Relaxed structures: SrTiO3

In SrTiO3, every Sr atom was replaced by Ca, Ba or Pb. Each began in the structure of SrTiO3, and the atoms and the lattice relaxed within its symmetry.

CaTiO3 (I4/mcm), held on the lattice of SrTiO3, relaxed in PBE (VASP):
{"group": "I4/mcm", "cell": {"a": 5.564, "c": 7.9}, "sites": [["Ca", "4b", 0, 0.5, 0.25], ["O", "4a", 0, 0, 0.25], ["O", "8h", 0.197, 0.303, 0], ["Ti", "4c", 0, 0, 0]]}
